Relaxed structures: Ti3WZn2

In Ti3WZn2, a fraction x of the Ti atoms was replaced by Sc. Every composition used one cell of 12 atoms with 6 of these sites, and the atoms and the lattice relaxed.

Ti3WZn2 (P4/mmm), relaxed in r2SCAN+D3(BJ)-ATM:
{"group": "P4/mmm", "cell": {"a": 3.175, "c": 9.192}, "sites": [["Ti", "1a", 0, 0, 0], ["Ti", "2g", 0, 0, 0.3382], ["W", "1d", 0.5, 0.5, 0.5], ["Zn", "2h", 0.5, 0.5, 0.1677]]}

Ti3WZn2 (P4/mmm), relaxed in HSE12s:
{"group": "P4/mmm", "cell": {"a": 3.178, "c": 9.383}, "sites": [["Ti", "1a", 0, 0, 0], ["Ti", "2g", 0, 0, 0.3419], ["W", "1d", 0.5, 0.5, 0.5], ["Zn", "2h", 0.5, 0.5, 0.1693]]}

ScTi5W2Zn4 (I4/mmm), spin-polarized, relaxed in PBEsol:
{"group": "I4/mmm", "cell": {"a": 4.515, "c": 18.512}, "sites": [["Sc", "2a", 0, 0, 0], ["Ti", "2b", 0, 0, 0.5], ["Ti", "4e", 0, 0, 0.1725], ["Ti", "4e", 0, 0, 0.3301], ["W", "4d", 0, 0.5, 0.25], ["Zn", "8g", 0, 0.5, 0.0878]]}

ScTi5W2Zn4 (I4/mmm), spin-polarized, relaxed in r2SCAN+D3(BJ)-ATM:
{"group": "I4/mmm", "cell": {"a": 4.523, "c": 18.765}, "sites": [["Sc", "2a", 0, 0, 0], ["Ti", "2b", 0, 0, 0.5], ["Ti", "4e", 0, 0, 0.1725], ["Ti", "4e", 0, 0, 0.3304], ["W", "4d", 0, 0.5, 0.25], ["Zn", "8g", 0, 0.5, 0.0896]]}

Sc3Ti3W2Zn4 (I4/mmm), spin-polarized, relaxed in PBEsol:
{"group": "I4/mmm", "cell": {"a": 4.535, "c": 19.404}, "sites": [["Sc", "2b", 0, 0, 0.5], ["Sc", "4e", 0, 0, 0.1656], ["Ti", "2a", 0, 0, 0], ["Ti", "4e", 0, 0, 0.3252], ["W", "4d", 0, 0.5, 0.25], ["Zn", "8g", 0, 0.5, 0.0842]]}

Sc3Ti3W2Zn4 (I4/mmm), spin-polarized, relaxed in r2SCAN+D3(BJ)-ATM:
{"group": "I4/mmm", "cell": {"a": 4.561, "c": 19.512}, "sites": [["Sc", "2b", 0, 0, 0.5], ["Sc", "4e", 0, 0, 0.1654], ["Ti", "2a", 0, 0, 0], ["Ti", "4e", 0, 0, 0.3253], ["W", "4d", 0, 0.5, 0.25], ["Zn", "8g", 0, 0.5, 0.0857]]}

Sc3Ti3W2Zn4 (I4/mmm), spin-polarized, relaxed in HSE06:
{"group": "I4/mmm", "cell": {"a": 4.605, "c": 19.766}, "sites": [["Sc", "2b", 0, 0, 0.5], ["Sc", "4e", 0, 0, 0.1667], ["Ti", "2a", 0, 0, 0], ["Ti", "4e", 0, 0, 0.3234], ["W", "4d", 0, 0.5, 0.25], ["Zn", "8g", 0, 0.5, 0.0874]]}

Sc5TiW2Zn4 (I4mm), relaxed in PBEsol:
{"group": "I4mm", "cell": {"a": 4.609, "c": 19.857}, "sites": [["Sc", "2a", 0, 0, 0.1671], ["Sc", "2a", 0, 0, 0.329], ["Sc", "2a", 0, 0, 0.5038], ["Sc", "2a", 0, 0, 0.8287], ["Sc", "2a", 0, 0, 0.9996], ["Ti", "2a", 0, 0, 0.6739], ["W", "4b", 0, 0.5, 0.2441], ["Zn", "4b", 0, 0.5, 0.0893], ["Zn", "4b", 0, 0.5, 0.4156]]}

Sc5TiW2Zn4 (I4mm), relaxed in r2SCAN+D3(BJ)-ATM:
{"group": "I4mm", "cell": {"a": 4.615, "c": 20.101}, "sites": [["Sc", "2a", 0, 0, 0.1665], ["Sc", "2a", 0, 0, 0.3297], ["Sc", "2a", 0, 0, 0.5038], ["Sc", "2a", 0, 0, 0.829], ["Sc", "2a", 0, 0, 0.9995], ["Ti", "2a", 0, 0, 0.6735], ["W", "4b", 0, 0.5, 0.2444], ["Zn", "4b", 0, 0.5, 0.0892], ["Zn", "4b", 0, 0.5, 0.4155]]}

Sc5TiW2Zn4 (I4mm), relaxed in HSE12s:
{"group": "I4mm", "cell": {"a": 4.638, "c": 20.68}, "sites": [["Sc", "2a", 0, 0, 0.1675], ["Sc", "2a", 0, 0, 0.3279], ["Sc", "2a", 0, 0, 0.504], ["Sc", "2a", 0, 0, 0.8265], ["Sc", "2a", 0, 0, 0], ["Ti", "2a", 0, 0, 0.6762], ["W", "4b", 0, 0.5, 0.2442], ["Zn", "4b", 0, 0.5, 0.0899], ["Zn", "4b", 0, 0.5, 0.4149]]}

Sc5TiW2Zn4 (I4mm), relaxed in HSE06:
{"group": "I4mm", "cell": {"a": 4.619, "c": 20.707}, "sites": [["Sc", "2a", 0, 0, 0], ["Sc", "2a", 0, 0, 0.1671], ["Sc", "2a", 0, 0, 0.3282], ["Sc", "2a", 0, 0, 0.5039], ["Sc", "2a", 0, 0, 0.8269], ["Ti", "2a", 0, 0, 0.6758], ["W", "4b", 0, 0.5, 0.2443], ["Zn", "4b", 0, 0.5, 0.0894], ["Zn", "4b", 0, 0.5, 0.4154]]}

Sc3WZn2 (P4/mmm), relaxed in r2SCAN:
{"group": "P4/mmm", "cell": {"a": 3.238, "c": 10.6}, "sites": [["Sc", "1a", 0, 0, 0], ["Sc", "2g", 0, 0, 0.3358], ["W", "1d", 0.5, 0.5, 0.5], ["Zn", "2h", 0.5, 0.5, 0.1661]]}

Sc3WZn2 (P4/mmm), relaxed in PBEsol:
{"group": "P4/mmm", "cell": {"a": 3.229, "c": 10.358}, "sites": [["Sc", "1a", 0, 0, 0], ["Sc", "2g", 0, 0, 0.3372], ["W", "1d", 0.5, 0.5, 0.5], ["Zn", "2h", 0.5, 0.5, 0.1669]]}

Sc3WZn2 (P4/mmm), relaxed in r2SCAN+D3(BJ)-ATM:
{"group": "P4/mmm", "cell": {"a": 3.224, "c": 10.544}, "sites": [["Sc", "1a", 0, 0, 0], ["Sc", "2g", 0, 0, 0.335], ["W", "1d", 0.5, 0.5, 0.5], ["Zn", "2h", 0.5, 0.5, 0.1659]]}

Sc3WZn2 (P4/mmm), relaxed in HSE12s (doubtful: it relaxed to a cell whose proportions differ from the given one's by over 8%):
{"group": "P4/mmm", "cell": {"a": 3.157, "c": 11.374}, "sites": [["Sc", "1a", 0, 0, 0], ["Sc", "2g", 0, 0, 0.3331], ["W", "1d", 0.5, 0.5, 0.5], ["Zn", "2h", 0.5, 0.5, 0.1632]]}

Sc3WZn2 (P4/mmm), relaxed in HSE06 (doubtful: it relaxed to a cell whose proportions differ from the given one's by over 8%):
{"group": "P4/mmm", "cell": {"a": 3.148, "c": 11.345}, "sites": [["Sc", "1a", 0, 0, 0], ["Sc", "2g", 0, 0, 0.3324], ["W", "1d", 0.5, 0.5, 0.5], ["Zn", "2h", 0.5, 0.5, 0.1627]]}
